HfNbPt2Si2 (Pmn21)

HfNbPt2Si2 was modelled from HfPtGe (Pnma) by replacing 50% of the Hf by Nb in an ordered pattern, then replacing Ge by Si.

VASP relaxed the cell in r2SCAN, with PBE PAW potentials (Si, Nb_sv, Hf_pv, Pt), a 500 eV cutoff, Gaussian smearing of 0.1 eV. A copy was also relaxed with the machine-learned potential PET-MAD-S 1.6.

Computing times, on virtual CPUs of a shared Intel Xeon server
Method | k-points | One run
r2SCAN (VASP) | 5×8×4 | not given
r2SCAN (GPAW) | 5×8×4 | 2.7 min on 8 CPUs
PET-MAD-S 1.6 | n/a | under 1 s on 1 CPU
One run is the wall time to compute the 12-atom cell from scratch, at fixed geometry with those k-points, plus any analysis of its bands, orbitals and charges, which differs between methods.

The density of states is a broadened average over interpolated bands, and can be 20% or more from the value at the Fermi level itself. The k-mesh alone can make changes of about 3% in the density of states, so its trend here is hardly resolved.

The crystal is orthorhombic (Pmn21). Its primitive cell in POSCAR format:
HfNbPt2Si2
1.0
6.5102 0 0
0 3.8451 0
0 0 7.4517
Si Nb Hf Pt
4 2 2 4
Direct
0.7715 0.25 0.3763
0.2432 0.75 0.6254
0.7285 0.75 0.8763
0.2568 0.25 0.1254
0.5307 0.25 0.6713
0.9693 0.75 0.1713
0.477 0.75 0.3256
0.023 0.25 0.8256
0.6427 0.25 0.0652
0.3454 0.75 0.9362
0.8573 0.75 0.5652
0.1546 0.25 0.4362

At 0 K, PET-MAD-S 1.6 finds no imaginary vibration in a supercell of 48 atoms.

Property | r2SCAN | PET-MAD-S 1.6
Formation energy (eV/atom) | −1.016 | −1.027
Volume per atom (Å³) | 15.54 | 15.56
Bulk modulus (GPa) | n/a | 197
Density of states within 0.4 eV of E_F (states/eV per atom) | 0.43 | n/a

It has no band gap in r2SCAN, and the states at the Fermi level are mainly Nb d and Pt d.